Relaxed structures: Mg2Pt3O8

In Mg2Pt3O8, one Mg atom in 4 was replaced by In or Bi. All runs used one cell of 26 atoms, in which the atoms and the lattice relaxed.

In substituting for Mg in Mg2Pt3O8 (R-3m), 1 in 4, relaxed in PBEsol (VASP):
{"group": "R3m", "cell": {"a": 6.068, "c": 29.322}, "sites": [["In", "3a", 0, 0, 0.4274], ["Mg", "3a", 0, 0, 0.0732], ["Mg", "3a", 0, 0, 0.5737], ["Mg", "3a", 0, 0, 0.9265], ["O", "3a", 0, 0, 0.2013], ["O", "3a", 0, 0, 0.2987], ["O", "3a", 0, 0, 0.7006], ["O", "3a", 0, 0, 0.7994], ["O", "9b", 0.0318, 0.5159, 0.2933], ["O", "9b", 0.0361, 0.518, 0.7943], ["O", "9b", 0.1803, 0.3605, 0.0382], ["O", "9b", 0.1822, 0.3644, 0.5404], ["Pt", "9b", 0.0023, 0.5011, 0.501], ["Pt", "9b", 0.1675, 0.335, 0.3324]]}

Bi substituting for Mg in Mg2Pt3O8 (R-3m), 1 in 4, relaxed in PBEsol (VASP):
{"group": "R3m", "cell": {"a": 6.132, "c": 29.553}, "sites": [["Bi", "3a", 0, 0, 0.572], ["Mg", "3a", 0, 0, 0.0731], ["Mg", "3a", 0, 0, 0.4258], ["Mg", "3a", 0, 0, 0.928], ["O", "3a", 0, 0, 0.1984], ["O", "3a", 0, 0, 0.3021], ["O", "3a", 0, 0, 0.7012], ["O", "3a", 0, 0, 0.7976], ["O", "9b", 0.0195, 0.5098, 0.2972], ["O", "9b", 0.0337, 0.5168, 0.7925], ["O", "9b", 0.1826, 0.3652, 0.0404], ["O", "9b", 0.1919, 0.3839, 0.5374], ["Pt", "9b", 0.0019, 0.5009, 0.0021], ["Pt", "9b", 0.1667, 0.3334, 0.831]]}
